Relaxed structures: Ge5Si

In Ge5Si, one Si atom in 5 was replaced by B, Al or As. All runs used one cell of 30 atoms, in which the atoms and the lattice relaxed.

Ge5Si (I-4m2), relaxed in PBE (GPAW):
{"group": "I-4m2", "cell": {"a": 4.036, "c": 17.144}, "sites": [["Ge", "2b", 0, 0, 0.5], ["Ge", "4e", 0, 0, 0.1694], ["Ge", "4f", 0, 0.5, 0.0845], ["Si", "2d", 0, 0.5, 0.75]]}

B substituting for Si in Ge5Si (I-4m2), 1 in 5, relaxed in PBE (GPAW):
{"group": "I-4", "cell": {"a": 8.959, "c": 16.896}, "sites": [["B", "2c", 0, 0.5, 0.25], ["Ge", "2b", 0, 0, 0.5], ["Ge", "4e", 0, 0, 0.1693], ["Ge", "4f", 0, 0.5, 0.5839], ["Ge", "8g", 0.0897, 0.3226, 0.3218], ["Ge", "8g", 0.0943, 0.7967, 0.4133], ["Ge", "8g", 0.0968, 0.2972, 0.669], ["Ge", "8g", 0.0985, 0.7945, 0.0868], ["Ge", "8g", 0.1035, 0.298, 0.9994], ["Si", "8g", 0.1082, 0.8017, 0.7494]]}

Al substituting for Si in Ge5Si (I-4m2), 1 in 5, relaxed in PBE (GPAW):
{"group": "I-4", "cell": {"a": 9.08, "c": 17.071}, "sites": [["Al", "2c", 0, 0.5, 0.25], ["Ge", "2b", 0, 0, 0.5], ["Ge", "4e", 0, 0, 0.169], ["Ge", "4f", 0, 0.5, 0.5846], ["Ge", "8g", 0.0979, 0.3007, 0.0012], ["Ge", "8g", 0.0995, 0.8007, 0.4155], ["Ge", "8g", 0.1019, 0.2949, 0.331], ["Ge", "8g", 0.1036, 0.3016, 0.6697], ["Ge", "8g", 0.1037, 0.8002, 0.0845], ["Si", "8g", 0.096, 0.8004, 0.7489]]}

As substituting for Si in Ge5Si (I-4m2), 1 in 5, relaxed in PBE (GPAW):
{"group": "I-4", "cell": {"a": 9.083, "c": 17.257}, "sites": [["As", "2b", 0, 0, 0.5], ["Ge", "2d", 0, 0.5, 0.75], ["Ge", "4e", 0, 0, 0.1651], ["Ge", "4f", 0, 0.5, 0.0804], ["Ge", "8g", 0.0986, 0.3017, 0.3338], ["Ge", "8g", 0.0997, 0.8007, 0.2495], ["Ge", "8g", 0.0998, 0.8003, 0.9195], ["Ge", "8g", 0.1023, 0.3006, 0.6661], ["Ge", "8g", 0.1035, 0.7929, 0.5839], ["Si", "8g", 0.0985, 0.2993, 0.0007]]}
